Computed properties of Hf2TaVC4 (Cmmm)

Hf2TaVC4 was modelled from Hf2TaNbC4 (Cmmm; itself made from NbC by substitution) by replacing Nb by V.

Structure relaxed by r2SCAN in our DFT code. Also run on that structure: the hybrid HSE06 (our DFT code) and the hybrid HSE12s+SOC (our DFT code). Relaxed separately: PBEsol (our DFT code).

Computing times, on virtual CPUs of a shared AMD EPYC server
Method | k-points | One run
r2SCAN (our DFT code) | 7×7×12 | 65 s on 1 CPU
r2SCAN (VASP) | 7×7×12 | not given
PBEsol (our DFT code) | 7×7×12 | 45 s on 1 CPU
v2-sregTM (VASP) | 7×7×12 | not given
TPSS (VASP) | 7×7×12 | not given
HSE06 (our DFT code) | 6×6×10 | 66 s on 4 CPUs
HSE12s+SOC (our DFT code) | 6×6×10 | 5.7 min on 16 CPUs
PBEsol+DMFT (w2dynamics) | 12×8×8 | not given
One run is the wall time to compute the 8-atom cell from scratch, at fixed geometry with those k-points, plus any analysis of its bands, orbitals and charges, which differs between methods. DMFT's k-points and times are for primitive cells, which can have fewer atoms, and one run covers its bands and all the iterations of its loop.

The formation energy's elemental references include diamond-cubic C. HSE06 tends to make a metal's bands too wide and its moments too large, so a GGA is often nearer to measurement. HSE12s+SOC tends to make a metal's bands too wide and its moments too large, so a GGA is often nearer to measurement. HSE12s is a refit of the screened hybrid HSE06, with more exact exchange of half the range. The density of states is a broadened average over interpolated bands, and can be 20% or more from the value at the Fermi level itself.

Property | Method and value
Formation energy (eV/atom) | r2SCAN gives −0.817, PBEsol gives −0.722
Volume per atom (Å³) | r2SCAN gives 11.28, PBEsol gives 11.05
Bulk modulus (GPa) | PBEsol gives 278
Density of states at E_F (states/eV per atom) | r2SCAN gives 0.40, HSE06 gives 0.33, PBEsol gives 0.40, HSE12s+SOC gives 0.25
Shear modulus (GPa) | PBEsol gives 206
Debye temperature from elasticity (K) | PBEsol gives 613
Highest phonon at Γ (cm⁻¹) | PBEsol gives 769

It has no band gap in r2SCAN. It has none in HSE06 or HSE12s+SOC either. Dynamical mean-field theory (PBEsol+DMFT in w2dynamics; U = 4.9 eV and J = 0.64 eV on V d) describes the paramagnet at 600 K. Such results depend on U and J. The paramagnet is a Fermi liquid. It has a mass enhancement of 1.2 and no large unscreened d moment.

At 0 K, PBEsol finds an imaginary vibration in a supercell of 128 atoms, which may only come from too few k-points.

The crystal is orthorhombic (Cmmm). Its primitive cell in POSCAR format:
Hf2TaVC4
1.0
3.1735 -4.4688 0
3.1735 4.4688 0
0 0 3.1811
C V Hf Ta
4 1 2 1
Direct
0.7485 0.2515 0
0.2544 0.2544 0.5
0.7456 0.7456 0.5
0.2515 0.7485 0
0.5 0.5 0
0.5 0 0.5
0 0.5 0.5
0 0 0